Relaxed structures: NbCoGe

In NbCoGe, a fraction x of the Nb atoms was replaced by Ta. Every composition used one cell of 12 atoms with 4 of these sites, and the atoms and the lattice relaxed.

NbCoGe (F-43m), relaxed in LDA (our DFT code):
{"group": "F-43m", "cell": {"a": 5.599}, "sites": [["Co", "4d", 0.25, 0.25, 0.75], ["Ge", "4b", 0, 0, 0.5], ["Nb", "4a", 0, 0, 0]]}

TaNb3Co4Ge4 (P-43m), relaxed in PBEsol (VASP):
{"group": "P-43m", "cell": {"a": 5.641}, "sites": [["Co", "4e", 0.2501, 0.2501, 0.7499], ["Ge", "1b", 0.5, 0.5, 0.5], ["Ge", "3d", 0, 0, 0.5], ["Nb", "3c", 0, 0.5, 0.5], ["Ta", "1a", 0, 0, 0]]}

TaNb3Co4Ge4 (P-43m), relaxed in LDA (our DFT code):
{"group": "P-43m", "cell": {"a": 5.599}, "sites": [["Co", "4e", 0.25, 0.25, 0.75], ["Ge", "1b", 0.5, 0.5, 0.5], ["Ge", "3d", 0, 0, 0.5], ["Nb", "3c", 0, 0.5, 0.5], ["Ta", "1a", 0, 0, 0]]}

TaNb3Co4Ge4 (P-43m), relaxed in OFR2 (VASP):
{"group": "P-43m", "cell": {"a": 5.646}, "sites": [["Co", "4e", 0.2501, 0.2501, 0.7499], ["Ge", "1b", 0.5, 0.5, 0.5], ["Ge", "3d", 0, 0, 0.5], ["Nb", "3c", 0, 0.5, 0.5], ["Ta", "1a", 0, 0, 0]]}

TaNbCo2Ge2 (P-4m2), relaxed in r2SCAN (our DFT code):
{"group": "P-4m2", "cell": {"a": 4.007, "c": 5.667}, "sites": [["Co", "2g", 0, 0.5, 0.2499], ["Ge", "1b", 0.5, 0.5, 0], ["Ge", "1d", 0, 0, 0.5], ["Nb", "1c", 0.5, 0.5, 0.5], ["Ta", "1a", 0, 0, 0]]}

TaNbCo2Ge2 (P-4m2), relaxed in PBEsol (VASP):
{"group": "P-4m2", "cell": {"a": 3.989, "c": 5.642}, "sites": [["Co", "2g", 0, 0.5, 0.2502], ["Ge", "1b", 0.5, 0.5, 0], ["Ge", "1d", 0, 0, 0.5], ["Nb", "1c", 0.5, 0.5, 0.5], ["Ta", "1a", 0, 0, 0]]}

TaNbCo2Ge2 (P-4m2), relaxed in LDA (our DFT code):
{"group": "P-4m2", "cell": {"a": 3.959, "c": 5.599}, "sites": [["Co", "2g", 0, 0.5, 0.25], ["Ge", "1b", 0.5, 0.5, 0], ["Ge", "1d", 0, 0, 0.5], ["Nb", "1c", 0.5, 0.5, 0.5], ["Ta", "1a", 0, 0, 0]]}

TaNbCo2Ge2 (P-4m2), relaxed in OFR2 (VASP):
{"group": "P-4m2", "cell": {"a": 3.992, "c": 5.646}, "sites": [["Co", "2g", 0, 0.5, 0.2502], ["Ge", "1b", 0.5, 0.5, 0], ["Ge", "1d", 0, 0, 0.5], ["Nb", "1c", 0.5, 0.5, 0.5], ["Ta", "1a", 0, 0, 0]]}

Ta3NbCo4Ge4 (P-43m), relaxed in PBEsol (VASP):
{"group": "P-43m", "cell": {"a": 5.642}, "sites": [["Co", "4e", 0.2501, 0.2501, 0.2501], ["Ge", "1a", 0, 0, 0], ["Ge", "3c", 0, 0.5, 0.5], ["Nb", "1b", 0.5, 0.5, 0.5], ["Ta", "3d", 0, 0, 0.5]]}

Ta3NbCo4Ge4 (P-43m), relaxed in LDA (our DFT code):
{"group": "P-43m", "cell": {"a": 5.598}, "sites": [["Co", "4e", 0.25, 0.25, 0.25], ["Ge", "1a", 0, 0, 0], ["Ge", "3c", 0, 0.5, 0.5], ["Nb", "1b", 0.5, 0.5, 0.5], ["Ta", "3d", 0, 0, 0.5]]}

Ta3NbCo4Ge4 (P-43m), relaxed in OFR2 (VASP):
{"group": "P-43m", "cell": {"a": 5.646}, "sites": [["Co", "4e", 0.2501, 0.2501, 0.2501], ["Ge", "1a", 0, 0, 0], ["Ge", "3c", 0, 0.5, 0.5], ["Nb", "1b", 0.5, 0.5, 0.5], ["Ta", "3d", 0, 0, 0.5]]}

TaCoGe (F-43m), relaxed in LDA (our DFT code):
{"group": "F-43m", "cell": {"a": 5.598}, "sites": [["Co", "4d", 0.25, 0.25, 0.75], ["Ge", "4b", 0, 0, 0.5], ["Ta", "4a", 0, 0, 0]]}

TaCoGe (F-43m), relaxed in OFR2 (VASP):
{"group": "F-43m", "cell": {"a": 5.645}, "sites": [["Co", "4d", 0.25, 0.25, 0.75], ["Ge", "4b", 0, 0, 0.5], ["Ta", "4a", 0, 0, 0]]}
